Relaxed structures: ZrSiC2

Biaxial strain was applied to ZrSiC2 in the (0001) plane. Positive strain is tensile. Indices refer to the conventional cell of the ordered crystal (P3m1). The atoms and the rest of the lattice relaxed, so that the only stress is the imposed one.

ZrSiC2 (P3m1), -2.4% biaxial strain in the (0001) plane, relaxed in r2SCAN (VASP):
{"group": "P3m1", "cell": {"a": 3.297, "c": 5.53}, "sites": [["C", "1b", "1/3", "2/3", 0.8407], ["C", "1c", "2/3", "1/3", 0.4086], ["Si", "1b", "1/3", "2/3", 0.5045], ["Zr", "1c", "2/3", "1/3", 0.9961]]}

ZrSiC2 (P3m1), -2.4% biaxial strain in the (0001) plane, relaxed in PBEsol (Quantum ESPRESSO):
{"group": "P3m1", "cell": {"a": 3.283, "c": 5.504}, "sites": [["C", "1b", "1/3", "2/3", 0.8411], ["C", "1c", "2/3", "1/3", 0.409], ["Si", "1b", "1/3", "2/3", 0.5027], ["Zr", "1c", "2/3", "1/3", 0.9972]]}

ZrSiC2 (P3m1), -2.4% biaxial strain in the (0001) plane, relaxed in AM05 (VASP):
{"group": "P3m1", "cell": {"a": 3.283, "c": 5.505}, "sites": [["C", "1b", "1/3", "2/3", 0.8411], ["C", "1c", "2/3", "1/3", 0.409], ["Si", "1b", "1/3", "2/3", 0.5027], ["Zr", "1c", "2/3", "1/3", 0.9973]]}

ZrSiC2 (P3m1), -1.2% biaxial strain in the (0001) plane, relaxed in r2SCAN (VASP):
{"group": "P3m1", "cell": {"a": 3.338, "c": 5.472}, "sites": [["C", "1b", "1/3", "2/3", 0.8435], ["C", "1c", "2/3", "1/3", 0.4092], ["Si", "1b", "1/3", "2/3", 0.5045], ["Zr", "1c", "2/3", "1/3", 0.9928]]}

ZrSiC2 (P3m1), -1.2% biaxial strain in the (0001) plane, relaxed in PBEsol (Quantum ESPRESSO):
{"group": "P3m1", "cell": {"a": 3.323, "c": 5.437}, "sites": [["C", "1b", "1/3", "2/3", 0.8442], ["C", "1c", "2/3", "1/3", 0.41], ["Si", "1b", "1/3", "2/3", 0.5024], ["Zr", "1c", "2/3", "1/3", 0.9934]]}

ZrSiC2 (P3m1), -1.2% biaxial strain in the (0001) plane, relaxed in AM05 (VASP):
{"group": "P3m1", "cell": {"a": 3.323, "c": 5.439}, "sites": [["C", "1b", "1/3", "2/3", 0.8441], ["C", "1c", "2/3", "1/3", 0.41], ["Si", "1b", "1/3", "2/3", 0.5024], ["Zr", "1c", "2/3", "1/3", 0.9935]]}

ZrSiC2 (P3m1), +1.2% biaxial strain in the (0001) plane, relaxed in r2SCAN (VASP):
{"group": "P3m1", "cell": {"a": 3.419, "c": 5.343}, "sites": [["C", "1b", "1/3", "2/3", 0.85], ["C", "1c", "2/3", "1/3", 0.4111], ["Si", "1b", "1/3", "2/3", 0.5041], ["Zr", "1c", "2/3", "1/3", 0.9848]]}

ZrSiC2 (P3m1), +1.2% biaxial strain in the (0001) plane, relaxed in PBEsol (Quantum ESPRESSO):
{"group": "P3m1", "cell": {"a": 3.404, "c": 5.286}, "sites": [["C", "1b", "1/3", "2/3", 0.8515], ["C", "1c", "2/3", "1/3", 0.4129], ["Si", "1b", "1/3", "2/3", 0.5013], ["Zr", "1c", "2/3", "1/3", 0.9843]]}

ZrSiC2 (P3m1), +1.2% biaxial strain in the (0001) plane, relaxed in AM05 (VASP):
{"group": "P3m1", "cell": {"a": 3.404, "c": 5.287}, "sites": [["C", "1b", "1/3", "2/3", 0.8515], ["C", "1c", "2/3", "1/3", 0.4129], ["Si", "1b", "1/3", "2/3", 0.5013], ["Zr", "1c", "2/3", "1/3", 0.9842]]}

ZrSiC2 (P3m1), +2.4% biaxial strain in the (0001) plane, relaxed in r2SCAN (VASP):
{"group": "P3m1", "cell": {"a": 3.459, "c": 5.274}, "sites": [["C", "1b", "1/3", "2/3", 0.8535], ["C", "1c", "2/3", "1/3", 0.4124], ["Si", "1b", "1/3", "2/3", 0.5037], ["Zr", "1c", "2/3", "1/3", 0.9803]]}

ZrSiC2 (P3m1), +2.4% biaxial strain in the (0001) plane, relaxed in PBEsol (Quantum ESPRESSO):
{"group": "P3m1", "cell": {"a": 3.444, "c": 5.204}, "sites": [["C", "1b", "1/3", "2/3", 0.8557], ["C", "1c", "2/3", "1/3", 0.4149], ["Si", "1b", "1/3", "2/3", 0.5004], ["Zr", "1c", "2/3", "1/3", 0.9791]]}

ZrSiC2 (P3m1), +2.4% biaxial strain in the (0001) plane, relaxed in AM05 (VASP):
{"group": "P3m1", "cell": {"a": 3.444, "c": 5.204}, "sites": [["C", "1b", "1/3", "2/3", 0.8557], ["C", "1c", "2/3", "1/3", 0.4149], ["Si", "1b", "1/3", "2/3", 0.5004], ["Zr", "1c", "2/3", "1/3", 0.9789]]}

ZrSiC2 (P3m1), +2.4% biaxial strain in the (0001) plane, other dimensions held, relaxed in r2SCAN (VASP):
{"group": "P3m1", "cell": {"a": 3.459, "c": 5.409}, "sites": [["C", "1b", "1/3", "2/3", 0.8505], ["C", "1c", "2/3", "1/3", 0.4097], ["Si", "1b", "1/3", "2/3", 0.506], ["Zr", "1c", "2/3", "1/3", 0.9839]]}

ZrSiC2 (P3m1), +2.4% biaxial strain in the (0001) plane, other dimensions held, relaxed in PBEsol (Quantum ESPRESSO):
{"group": "P3m1", "cell": {"a": 3.444, "c": 5.365}, "sites": [["C", "1b", "1/3", "2/3", 0.8518], ["C", "1c", "2/3", "1/3", 0.4111], ["Si", "1b", "1/3", "2/3", 0.5035], ["Zr", "1c", "2/3", "1/3", 0.9836]]}

ZrSiC2 (P3m1), +2.4% biaxial strain in the (0001) plane, other dimensions held, relaxed in AM05 (VASP):
{"group": "P3m1", "cell": {"a": 3.444, "c": 5.366}, "sites": [["C", "1b", "1/3", "2/3", 0.8518], ["C", "1c", "2/3", "1/3", 0.4111], ["Si", "1b", "1/3", "2/3", 0.5035], ["Zr", "1c", "2/3", "1/3", 0.9835]]}
